Computed properties of VTaCN (P-6m2)

The starting structure is that of TaN (P6_3mc), with 1/2 of the N replaced by C and 1/2 of the Ta replaced by V in one ordered arrangement.

Structure relaxed by PBEsol in our DFT code. Relaxed separately: the machine-learned potential SevenNet-0 and r2SCAN (VASP).

Computing times, on virtual CPUs of a shared Intel Xeon (Granite Rapids) server
Method | k-points | One run
PBEsol (our DFT code) | 13×13×9 | 34 s on 1 CPU
r2SCAN (VASP) | 13×13×9 | not given
SevenNet-0 | n/a | under 1 s on 1 CPU
One run is the wall time to compute the 4-atom cell from scratch, at fixed geometry with those k-points, plus any analysis of its bands, orbitals and charges, which differs between methods.

The density of states is a broadened average over interpolated bands, and can be 20% or more from the value at the Fermi level itself. The formation energy's elemental references include diamond-cubic C. The Fermi velocity is from interpolated bands, which at times puts it 10 to 20% too low.

The crystal is hexagonal (P-6m2). Its primitive cell in POSCAR format:
VTaCN
1.0
3.5218 0 0
-1.7609 3.0499 0
0 0 4.241
C N V Ta
1 1 1 1
Direct
0.6667 0.3333 0.9425
0.3333 0.6667 0.4425
0.3333 0.6667 0.9425
0.6667 0.3333 0.4425

Formation energy (eV/atom): PBEsol gives −0.755, SevenNet-0 gives −0.689, r2SCAN gives −0.832
Volume per atom (Å³): PBEsol gives 11.39, SevenNet-0 gives 11.60, r2SCAN gives 11.60
Bulk modulus (GPa): PBEsol gives 276
Density of states at E_F (states/eV per atom): PBEsol gives 0.52, r2SCAN gives 0.52
Shear modulus (GPa): PBEsol gives 104
Debye temperature from elasticity (K): PBEsol gives 494
Highest phonon at Γ (cm⁻¹): PBEsol gives 751, SevenNet-0 gives 478
Mean Fermi velocity (10⁵ m/s): PBEsol gives 4.6, r2SCAN gives 4.6

It has no band gap in PBEsol, and the states at the Fermi level are mainly V d and Ta d.

At 0 K, PBEsol finds no imaginary vibration at the zone centre, though SevenNet-0 finds almost no stiffness against one strain.